Relaxed structures: RbAsO2

In RbAsO2, a fraction x of the Rb atoms was replaced by Cs. Every composition used one cell of 16 atoms with 4 of these sites, and the atoms and the lattice relaxed.

RbAsO2 (Pbcm), relaxed in PBE+D3(BJ) (SIESTA):
{"group": "Pbcm", "cell": {"a": 7.199, "b": 7.776, "c": 5.591}, "sites": [["As", "4d", 0.1349, 0.6344, 0.75], ["O", "4c", 0.2701, 0.75, 0], ["O", "4d", 0.2619, 0.0557, 0.25], ["Rb", "4d", 0.3612, 0.0945, 0.75]]}

CsRb3As4O8 (Pm), relaxed in PBEsol (Quantum ESPRESSO):
{"group": "Pm", "cell": {"a": 7.478, "b": 5.55, "c": 7.856, "beta": 92.66}, "sites": [["As", "1a", 0.1404, 0, 0.3517], ["As", "1a", 0.8506, 0, 0.8756], ["As", "1b", 0.1528, 0.5, 0.1214], ["As", "1b", 0.8576, 0.5, 0.6491], ["Cs", "1a", 0.6325, 0, 0.4016], ["O", "1a", 0.2579, 0, 0.5454], ["O", "1a", 0.7194, 0, 0.0494], ["O", "1b", 0.2879, 0.5, 0.9498], ["O", "1b", 0.736, 0.5, 0.458], ["O", "2c", 0.2668, 0.2503, 0.2465], ["O", "2c", 0.7326, 0.2522, 0.7568], ["Rb", "1a", 0.3575, 0, 0.8986], ["Rb", "1b", 0.361, 0.5, 0.5942], ["Rb", "1b", 0.6476, 0.5, 0.0985]]}

CsRb3As4O8 (Pm), relaxed in PBE+D3(BJ) (SIESTA):
{"group": "Pm", "cell": {"a": 7.312, "b": 5.622, "c": 7.879, "beta": 91.67}, "sites": [["As", "1a", 0.1302, 0, 0.3535], ["As", "1a", 0.8611, 0, 0.8703], ["As", "1b", 0.1426, 0.5, 0.1257], ["As", "1b", 0.8678, 0.5, 0.6471], ["Cs", "1a", 0.6336, 0, 0.4052], ["O", "1a", 0.2434, 0, 0.5509], ["O", "1a", 0.7335, 0, 0.0526], ["O", "1b", 0.2756, 0.5, 0.946], ["O", "1b", 0.7506, 0.5, 0.4522], ["O", "2c", 0.2689, 0.2503, 0.2478], ["O", "2c", 0.7302, 0.2526, 0.7555], ["Rb", "1a", 0.3587, 0, 0.9019], ["Rb", "1b", 0.3576, 0.5, 0.5926], ["Rb", "1b", 0.6469, 0.5, 0.0954]]}

CsRbAs2O4 (Pmc21), relaxed in PBEsol (Quantum ESPRESSO):
{"group": "Pmc2_1", "cell": {"a": 5.58, "b": 7.567, "c": 7.956}, "sites": [["As", "2a", 0, 0.1427, 0.8604], ["As", "2b", 0.5, 0.1517, 0.6367], ["Cs", "2a", 0, 0.3674, 0.3962], ["O", "2a", 0, 0.2593, 0.046], ["O", "2b", 0.5, 0.2816, 0.4593], ["O", "4c", 0.2517, 0.2667, 0.754], ["Rb", "2b", 0.5, 0.3503, 0.0933]]}

CsRbAs2O4 (Pmc21), relaxed in PBE+D3(BJ) (SIESTA):
{"group": "Pmc2_1", "cell": {"a": 5.657, "b": 7.399, "c": 7.976}, "sites": [["As", "2a", 0, 0.1325, 0.8584], ["As", "2b", 0.5, 0.1406, 0.6381], ["Cs", "2a", 0, 0.3664, 0.4007], ["O", "2a", 0, 0.2449, 0.0497], ["O", "2b", 0.5, 0.2663, 0.4538], ["O", "4c", 0.2524, 0.2687, 0.7539], ["Rb", "2b", 0.5, 0.3488, 0.0914]]}

Cs3RbAs4O8 (Pm), relaxed in PBEsol (Quantum ESPRESSO):
{"group": "Pm", "cell": {"a": 7.641, "b": 5.601, "c": 8.088, "beta": 94.15}, "sites": [["As", "1a", 0.1571, 0, 0.6197], ["As", "1a", 0.852, 0, 0.1637], ["As", "1b", 0.1425, 0.5, 0.8347], ["As", "1b", 0.8462, 0.5, 0.3807], ["Cs", "1a", 0.3578, 0, 0.0918], ["Cs", "1b", 0.3566, 0.5, 0.3894], ["Cs", "1b", 0.6373, 0.5, 0.9028], ["O", "1a", 0.288, 0, 0.4557], ["O", "1a", 0.7384, 0, 0.972], ["O", "1b", 0.2518, 0.5, 0.0281], ["O", "1b", 0.7247, 0.5, 0.5517], ["O", "2c", 0.2694, 0.2502, 0.7408], ["O", "2c", 0.7287, 0.2485, 0.2637], ["Rb", "1a", 0.6515, 0, 0.6007]]}

Cs3RbAs4O8 (Pm), relaxed in PBE+D3(BJ) (SIESTA):
{"group": "Pm", "cell": {"a": 7.47, "b": 5.683, "c": 8.096, "beta": 91.72}, "sites": [["As", "1a", 0.1447, 0, 0.6342], ["As", "1a", 0.8626, 0, 0.1511], ["As", "1b", 0.1316, 0.5, 0.8464], ["As", "1b", 0.8583, 0.5, 0.3657], ["Cs", "1a", 0.3555, 0, 0.0935], ["Cs", "1b", 0.3581, 0.5, 0.3996], ["Cs", "1b", 0.6387, 0.5, 0.9021], ["O", "1a", 0.2704, 0, 0.4569], ["O", "1a", 0.7526, 0, 0.9585], ["O", "1b", 0.236, 0.5, 0.041], ["O", "1b", 0.7419, 0.5, 0.5487], ["O", "2c", 0.2704, 0.2503, 0.7485], ["O", "2c", 0.7281, 0.2479, 0.2558], ["Rb", "1a", 0.6526, 0, 0.5936]]}

CsAsO2 (Pbcm), relaxed in r2SCAN (VASP):
{"group": "Pbcm", "cell": {"a": 7.776, "b": 8.31, "c": 5.607}, "sites": [["As", "4d", 0.1538, 0.6481, 0.75], ["Cs", "4d", 0.3553, 0.1019, 0.75], ["O", "4c", 0.2704, 0.75, 0], ["O", "4d", 0.2649, 0.0275, 0.25]]}

CsAsO2 (Pbcm), relaxed in PBEsol (Quantum ESPRESSO):
{"group": "Pbcm", "cell": {"a": 7.685, "b": 8.19, "c": 5.625}, "sites": [["As", "4d", 0.1528, 0.6452, 0.75], ["Cs", "4d", 0.3563, 0.1013, 0.75], ["O", "4c", 0.2738, 0.75, 0], ["O", "4d", 0.266, 0.0359, 0.25]]}

CsAsO2 (Pbcm), relaxed in PBE+D3(BJ) (SIESTA):
{"group": "Pbcm", "cell": {"a": 7.531, "b": 8.204, "c": 5.709}, "sites": [["As", "4d", 0.1413, 0.6466, 0.75], ["Cs", "4d", 0.3547, 0.0973, 0.75], ["O", "4c", 0.2743, 0.75, 0], ["O", "4d", 0.2499, 0.0404, 0.25]]}
